Crystal record: HfReSe3Te (P3m1)

HfReSe3Te was built from HfTaSe3Te (P3m1; itself made from HfSe2 by substitution) by replacing Ta by Re.

Our DFT code relaxed the cell in rVV10, with our DFT code's soft PAW datasets, plane waves to 420 eV, Gaussian smearing of 0.1 eV. That geometry also served for the hybrid HSE06 (our DFT code). A copy was also relaxed with r2SCAN+rVV10 (our DFT code) and vdW-DF2 (VASP).

Computing times, on virtual CPUs of a shared Intel Xeon server
Method | k-points | One run
rVV10 (our DFT code) | 12×12×3 | 2.8 min on 1 CPU
vdW-DF2 (VASP) | 12×12×3 | not given
r2SCAN+rVV10 (our DFT code) | 12×12×3 | 2.1 min on 2 CPUs
HSE06 (our DFT code) | 11×11×3 | 2.3 min on 16 CPUs
One run is the wall time to compute the 6-atom cell from scratch, at fixed geometry with those k-points, plus any analysis of its bands, orbitals and charges, which differs between methods.

A machine-learned potential finds that this structure, once disturbed, distorts and gains at least 161 meV per atom. HSE06 tends to make a metal's bands too wide and its moments too large, so a GGA is often nearer to measurement. vdW-DF2 is the second nonlocal van der Waals functional, made for molecules. The density of states is a broadened average over interpolated bands, and can be 20% or more from the value at the Fermi level itself. The spins were started parallel, and another order may lie lower. The geometry comes from the rVV10 functional, which tends to make lattice constants too large, by up to about 3%.

The crystal is trigonal (P3m1). Its primitive cell in POSCAR format:
HfReSe3Te
1.0
3.7377 0 0
-1.8688 3.2369 0
0 0 12.3754
Se Te Hf Re
3 1 1 1
Direct
0.6667 0.3333 0.1234
0 0 0.862
0.6667 0.3333 0.6279
0 0 0.3768
0.3333 0.6667 0.9926
0.3333 0.6667 0.5173

At 0 K, rVV10 finds no imaginary vibration at the zone centre.

Property | rVV10 | HSE06 | r2SCAN+rVV10 | vdW-DF2
Formation energy (eV/atom) | −0.512 | n/a | n/a | −0.571
Spin moment per atom (μB) | 0.15 | 0.47 | 0.29 | 0.16
Volume per atom (Å³) | 24.95 | n/a | n/a | 27.68
Bulk modulus (GPa) | 37 | n/a | n/a | n/a
Density of states at E_F (states/eV per atom) | 0.57 | 0.24 | 0.50 | 0.61
Shear modulus (GPa) | 22 | n/a | n/a | n/a

It has no band gap in rVV10. It has none in HSE06 either. LDA in the program GPAW disagrees on the volume per atom, giving 22.07 Å³.